Crystal record: Nb2WVO8 (Cmm2)

The starting structure is that of NbO2 (P4_2/mnm), with 1/4 of the Nb replaced by V and 1/4 of the Nb replaced by W in one ordered arrangement.

How was it computed?
PBEsol: plane-wave DFT, gave the structure
PET-OMat-S: machine-learned potential, relaxed for itself
r2SCAN: meta-GGA DFT, relaxed for itself

Computing times, on virtual CPUs of a shared Intel Xeon (Granite Rapids) server
Method | k-points | One run
PBEsol | 6×6×5 | 62 s on 4 CPUs
r2SCAN | 6×6×5 | 3 min on 2 CPUs
HSE03 | 4×4×3 | 3.1 min on 4 CPUs
PET-OMat-S | n/a | under 1 s on 1 CPU
One run is the wall time to compute the 12-atom cell from scratch, at fixed geometry with those k-points, plus any analysis of its bands, orbitals and charges, which differs between methods.

The density of states is a broadened average over interpolated bands, and can be 20% or more from the value at the Fermi level itself. Bulk Nb2WVO8 was computed with parallel spins. At its relaxed geometry under PBEsol, the lower of two antiparallel starts ends about 30 meV per magnetic atom lower, so the moment, gap and stability given are not the ground state's.

What does the calculation predict?
Method | Formation energy (eV/atom) | Spin moment per atom (μB) | Volume per atom (Å³) | Density of states within 0.4 eV of E_F (states/eV per atom)
PBEsol | −2.435 | 0.19 | 11.05 | 0.38
PET-OMat-S | n/a | n/a | 12.17 | n/a
r2SCAN | −2.624 | 0.24 | 11.22 | 0.24

It has no band gap in PBEsol, and the states at the Fermi level are mainly V d and Nb d.

What is known of its stability?
At 0 K, PET-OMat-S finds it unstable, with imaginary vibration at the zone centre (down to 90i cm⁻¹).

Where are the atoms?
The crystal is orthorhombic (Cmm2). Its primitive cell in fractional coordinates:
a, b, c = 4.79, 4.79, 5.779 Å; α, β, γ = 90°, 90°, 90.77°
O 0.2792 0.7208 0.995
O 0.7983 0.7983 0.2484
O 0.7208 0.2792 0.995
O 0.2017 0.2017 0.2484
O 0.2965 0.7035 0.5119
O 0.7881 0.7881 0.7485
O 0.7035 0.2965 0.5119
O 0.2119 0.2119 0.7485
V 0 0 0.9915
Nb 0.5 0.5 0.2263
Nb 0 0 0.5007
W 0.5 0.5 0.774